Relaxed structures: HgCdS2

Films of HgCdS2 with (10-10) faces were cut to different thicknesses. Each has the bulk's composition, and bare surfaces. Indices refer to the conventional cell of the ordered crystal (P63mc). The in-plane lattice was held at the bulk's, and all atoms relaxed.

The (10-10) surface of HgCdS2 (P63mc), 3.6 Å film, relaxed in PBEsol (VASP):
8
Lattice="4.1478 0 0 0 13.513 0 0 0 15.3947" pbc="T T F"
S 0 1.196 6.502
S 2.074 10.939 6.612
Hg 2.074 13.385 6.766
Cd 0 9.952 7.483
Cd 0 3.196 7.911
Hg 2.074 6.629 8.629
S 2.074 4.182 8.783
S 0 7.952 8.893

The (10-10) surface of HgCdS2 (P63mc), 7.2 Å film, relaxed in PBEsol (VASP):
16
Lattice="4.1478 0 0 0 13.513 0 0 0 18.9868" pbc="T T F"
S 0 0.99 6.143
Hg 2.074 13.328 6.945
S 2.074 10.891 7.251
Cd 0 3.05 7.377
S 2.074 4.308 7.984
Cd 0 10.318 8.458
Hg 2.074 6.712 8.608
S 0 7.834 9.245
S 2.074 1.078 9.742
Hg 0 13.468 10.379
Cd 2.074 3.562 10.529
S 0 11.064 11.003
Cd 2.074 9.807 11.61
S 0 4.134 11.735
Hg 0 6.571 12.042
S 2.074 7.746 12.844

The (10-10) surface of HgCdS2 (P63mc), 10.8 Å film, relaxed in PBEsol (VASP):
24
Lattice="4.1478 0 0 0 13.513 0 0 0 22.5789" pbc="T T F"
S 0 0.849 6.163
Hg 2.074 13.259 7.091
Cd 0 2.974 7.25
S 2.074 10.83 7.454
S 2.074 4.261 7.818
Hg 2.074 6.646 8.486
Cd 0 10.458 8.738
S 0 7.796 9.105
S 2.074 0.93 9.782
Cd 2.074 3.386 10.316
Hg 0 0.152 10.962
S 0 11.093 11.21
S 0 4.337 11.369
Hg 0 6.909 11.617
Cd 2.074 10.142 12.263
S 2.074 7.686 12.797
S 0 1.039 13.474
Cd 0 3.701 13.841
Hg 2.074 13.402 14.093
S 2.074 11.017 14.761
S 2.074 4.073 15.125
Cd 0 9.73 15.329
Hg 2.074 6.503 15.488
S 0 7.605 16.416
